Relaxed structures: CsZnInCl6

One point defect at a time was put into CsZnInCl6: Cl vacancy; F interstitial. The perfect cell has 27 atoms. Its lattice was held, and the atoms relaxed.

CsZnInCl6 (P312), relaxed in PBEsol:
{"group": "P312", "cell": {"a": 6.45, "c": 7.766}, "sites": [["Cl", "6l", 0.0084, 0.3746, 0.3166], ["Cs", "1a", 0, 0, 0], ["In", "1f", "2/3", "1/3", 0.5], ["Zn", "1d", "1/3", "2/3", 0.5]]}

A neutral Cl vacancy in CsZnInCl6 (P312), 27-atom cell, spin-polarized, relaxed in PBEsol:
26
Lattice="6.45 0 7.7658 -3.225 5.5859 7.7658 -3.225 -5.5859 7.7658" pbc="T T T"
Cl -1.62 3.231 5.742
Cl -1.689 -3.407 6.017
Cs -0.236 -0.307 7.804
Cl 1.49 -3.204 9.565
Cl 2.687 0.143 9.663
Cl 1.712 3.535 9.809
Cl -1.162 5.492 10.189
Cl -1.433 1.967 10.277
Cl -1.833 -2.249 10.374
Cl -4.314 -0.181 10.964
Zn 3.068 -1.478 11.247
In -0.056 -3.775 11.415
Zn -0.046 3.694 11.409
In 3.302 2.118 11.467
In -3.253 1.849 12.036
Zn -2.943 -1.757 12.38
Cl 1.364 -2.013 12.661
Cl 4.122 -0.039 12.77
Cl 1.207 2.16 12.891
Cl -1.837 3.678 13.057
Cl -1.641 -3.548 13.382
Cl -1.964 0.063 13.376
Cs 2.966 5.364 15.47
Cs 0.405 0.237 15.785
Cl 1.694 3.113 18.076
Cl -2.061 -0.021 20.347

A neutral F interstitial in CsZnInCl6 (P312), 27-atom cell, spin-polarized, relaxed in PBEsol:
28
Lattice="6.45 0 7.7658 -3.225 5.5859 7.7658 -3.225 -5.5859 7.7658" pbc="T T T"
Cl -1.952 -3.549 5.319
Cl 4.274 -0.03 5.323
Cl -2.181 -0.077 5.449
Cl -1.822 3.583 5.557
Cs 0.228 -0.151 7.964
Cl 2.158 -3.341 10.163
Cl -1.322 -2.262 10.203
Cl -3.968 -0.113 10.294
Cl 2.837 0.081 10.271
Cl -0.952 2.041 10.312
Cl -4.258 3.495 10.27
F -4.35 -3.327 10.786
In 0.159 -3.759 11.647
Zn 3.431 -1.851 11.705
In -3.057 1.8 11.697
Zn 0.139 3.704 11.721
Zn -3.202 -1.898 11.766
In 3.514 1.91 11.865
Cl -1.969 -3.67 13.047
Cl 1.347 -1.99 13.011
Cl -2.182 -0.117 13.068
Cl 1.323 2.084 13.1
Cl -1.836 3.493 13.143
Cl -1.176 -2.921 15.627
Cs 0.141 0.137 15.561
Cs 2.859 -4.805 16.103
Cl -3.861 -0.121 18.007
Cl -0.894 -1.934 18.183
